Crystal record: Mg4STe3 (Pmn21)

The starting structure is a calculated one from the Alexandria database (agm006097858).

Method
Our DFT code relaxed the cell in HSE06, with our DFT code's soft PAW datasets, plane waves to 420 eV, Gaussian smearing of 0.02 eV, and energies, forces and stresses corrected to twice the k-points along each axis by r2SCAN's change. A copy was also relaxed with r2SCAN (our DFT code) and the machine-learned potential PET-OMat-S.

Computing times, on virtual CPUs of a shared AMD EPYC server
Method | k-points | One run
HSE06 (our DFT code) | 2×2×2 | 59 s on 2 CPUs
r2SCAN (our DFT code) | 3×4×4 | 80 s on 2 CPUs
TPSS (VASP) | 3×4×4 | not given
SCAN+rVV10 (VASP) | 3×4×4 | not given
TPSSh (VASP) | 2×2×2 | not given
PET-OMat-S | n/a | under 1 s on 1 CPU
One run is the wall time to compute the 16-atom cell from scratch, at fixed geometry with those k-points, plus any analysis of its bands, orbitals and charges, which differs between methods. Semilocal runs correct the energies, forces and stresses of HSE06 (our DFT code) and TPSSh (VASP) for a coarse k-mesh, and a single run's time leaves them out.

Spin-orbit coupling is left out of the properties listed below, though the crystal holds Te. The formation energy's elemental references include the S8 molecule. The HSE06 k-mesh is coarse, which can put its gap about 0.05 eV off.

Structure
The crystal is orthorhombic (Pmn21). Its primitive cell in extended XYZ format, in Å:
16
Lattice="8.8726 0 0 0 7.6762 0 0 0 7.1856" pbc="T T T"
Mg 0 6.65 7.183
Mg 4.436 1.026 3.59
Mg 0 1.333 3.916
Mg 4.436 6.343 0.323
Mg 2.047 2.47 7.178
Mg 2.39 5.206 3.585
Mg 6.826 2.47 7.178
Mg 6.483 5.206 3.585
S 0 1.316 6.386
S 4.436 6.36 2.793
Te 0 6.46 2.793
Te 4.436 1.216 6.386
Te 2.202 5.143 6.378
Te 2.234 2.533 2.785
Te 6.671 5.143 6.378
Te 6.638 2.533 2.785

Properties
Property | HSE06 | r2SCAN | PET-OMat-S
Band gap (eV) | 3.31 | 3.08 | n/a
Formation energy (eV/atom) | −1.160 | −1.196 | −1.004
Volume per atom (Å³) | 30.59 | 30.63 | 31.19
Bulk modulus (GPa) | n/a | n/a | 39
Harmonic-mean electron mass (m_e) | n/a | 0.220 | n/a
Harmonic-mean hole mass (m_e) | n/a | 0.82 | n/a

In HSE06 the gap is nearly direct. Local-orbital LDA in the program CP2K has no result, as its relaxation didn't settle in 14 steps.

Stability
At 0 K, HSE06 finds no imaginary vibration at the zone centre.